Relaxed structures: WO3

The amount of Cu in WO3 was varied, by putting it in place of one W atom in cells of 64, 32 and 16 atoms. In each cell the atoms and the lattice relaxed.

WO3 (Pm-3m), relaxed in AM05 (VASP):
{"group": "Pm-3m", "cell": {"a": 3.807}, "sites": [["O", "3d", 0, 0, 0.5], ["W", "1a", 0, 0, 0]]}

Cu substituting for W in WO3 (Pm-3m), 6.25% Cu, spin-polarized, relaxed in r2SCAN (our DFT code):
{"group": "Fm-3m", "cell": {"a": 15.194}, "sites": [["Cu", "4a", 0, 0, 0], ["O", "24e", 0, 0, 0.1254], ["O", "24e", 0, 0, 0.3754], ["O", "48g", 0.125, 0.25, 0.25], ["O", "96j", 0, 0.1252, 0.2507], ["W", "4b", 0, 0, 0.5], ["W", "8c", 0.25, 0.25, 0.25], ["W", "24d", 0, 0.25, 0.25], ["W", "24e", 0, 0, 0.2411]]}

Cu substituting for W in WO3 (Pm-3m), 6.25% Cu, spin-polarized, relaxed in PBEsol (our DFT code):
{"group": "Fm-3m", "cell": {"a": 15.202}, "sites": [["Cu", "4a", 0, 0, 0], ["O", "24e", 0, 0, 0.1262], ["O", "24e", 0, 0, 0.375], ["O", "48g", 0.1251, 0.25, 0.25], ["O", "96j", 0, 0.1254, 0.2507], ["W", "4b", 0, 0, 0.5], ["W", "8c", 0.25, 0.25, 0.25], ["W", "24d", 0, 0.25, 0.25], ["W", "24e", 0, 0, 0.2427]]}

Cu substituting for W in WO3 (Pm-3m), 12.5% Cu, spin-polarized, relaxed in r2SCAN (our DFT code):
{"group": "Pm-3m", "cell": {"a": 7.6}, "sites": [["Cu", "1a", 0, 0, 0], ["O", "6e", 0, 0, 0.255], ["O", "6f", 0.2501, 0.5, 0.5], ["O", "12h", 0, 0.2513, 0.5], ["W", "1b", 0.5, 0.5, 0.5], ["W", "3c", 0, 0.5, 0.5], ["W", "3d", 0, 0, 0.5]]}

Cu substituting for W in WO3 (Pm-3m), 12.5% Cu, spin-polarized, relaxed in PBEsol (our DFT code) (doubtful):
{"group": "Pm-3m", "cell": {"a": 7.596}, "sites": [["Cu", "1a", 0, 0, 0], ["O", "6e", 0, 0, 0.2556], ["O", "6f", 0.2504, 0.5, 0.5], ["O", "12h", 0, 0.2518, 0.5], ["W", "1b", 0.5, 0.5, 0.5], ["W", "3c", 0, 0.5, 0.5], ["W", "3d", 0, 0, 0.5]]}

Cu substituting for W in WO3 (Pm-3m), 25% Cu, relaxed in r2SCAN (our DFT code):
{"group": "Im-3m", "cell": {"a": 7.564}, "sites": [["Cu", "2a", 0, 0, 0], ["O", "12d", 0, 0.25, 0.5], ["O", "12e", 0, 0, 0.2535], ["W", "6b", 0, 0, 0.5]]}

Cu substituting for W in WO3 (Pm-3m), 25% Cu, relaxed in PBEsol (our DFT code):
{"group": "Im-3m", "cell": {"a": 7.57}, "sites": [["Cu", "2a", 0, 0, 0], ["O", "12d", 0, 0.25, 0.5], ["O", "12e", 0, 0, 0.2536], ["W", "6b", 0, 0, 0.5]]}

Cu substituting for W in WO3 (Pm-3m), 25% Cu, relaxed in AM05 (VASP):
{"group": "Im-3m", "cell": {"a": 7.592}, "sites": [["Cu", "2a", 0, 0, 0], ["O", "12d", 0, 0.25, 0.5], ["O", "12e", 0, 0, 0.254], ["W", "6b", 0, 0, 0.5]]}

Cu substituting for W in WO3 (Pm-3m), 25% Cu, relaxed in r2SCAN+rVV10 (VASP):
{"group": "Im-3m", "cell": {"a": 7.563}, "sites": [["Cu", "2a", 0, 0, 0], ["O", "12d", 0, 0.25, 0.5], ["O", "12e", 0, 0, 0.2529], ["W", "6b", 0, 0, 0.5]]}
